Relaxed structures: Ta3TiC4

One point defect at a time was put into Ta3TiC4: Ti vacancy; Ta vacancy (site 2 of 2). The perfect cell has 32 atoms. Its lattice was held, and the atoms relaxed.

A neutral Ti vacancy in Ta3TiC4 (P4/mmm), 32-atom cell, relaxed in PBEsol (VASP):
{"group": "I4/mmm", "cell": {"a": 6.245, "c": 17.626}, "sites": [["C", "4e", 0, 0, 0.1273], ["C", "4e", 0, 0, 0.3777], ["C", "8f", 0.25, 0.25, 0.25], ["C", "8g", 0, 0.5, 0.1236], ["C", "8h", 0.2443, 0.2443, 0.5], ["Ta", "4d", 0, 0.5, 0.25], ["Ta", "4e", 0, 0, 0.2542], ["Ta", "16m", 0.2463, 0.2463, 0.1188], ["Ti", "2b", 0, 0, 0.5], ["Ti", "4c", 0, 0.5, 0]]}

A neutral Ta vacancy (site 2 of 2) in Ta3TiC4 (P4/mmm), 32-atom cell, relaxed in PBEsol (VASP):
{"group": "I4/mmm", "cell": {"a": 6.245, "c": 17.626}, "sites": [["C", "4e", 0, 0, 0.1289], ["C", "4e", 0, 0, 0.3747], ["C", "8f", 0.25, 0.25, 0.25], ["C", "8g", 0, 0.5, 0.1266], ["C", "8h", 0.2475, 0.2475, 0.5], ["Ta", "2b", 0, 0, 0.5], ["Ta", "4c", 0, 0.5, 0], ["Ta", "16m", 0.2456, 0.2456, 0.1251], ["Ti", "4d", 0, 0.5, 0.25], ["Ti", "4e", 0, 0, 0.2532]]}
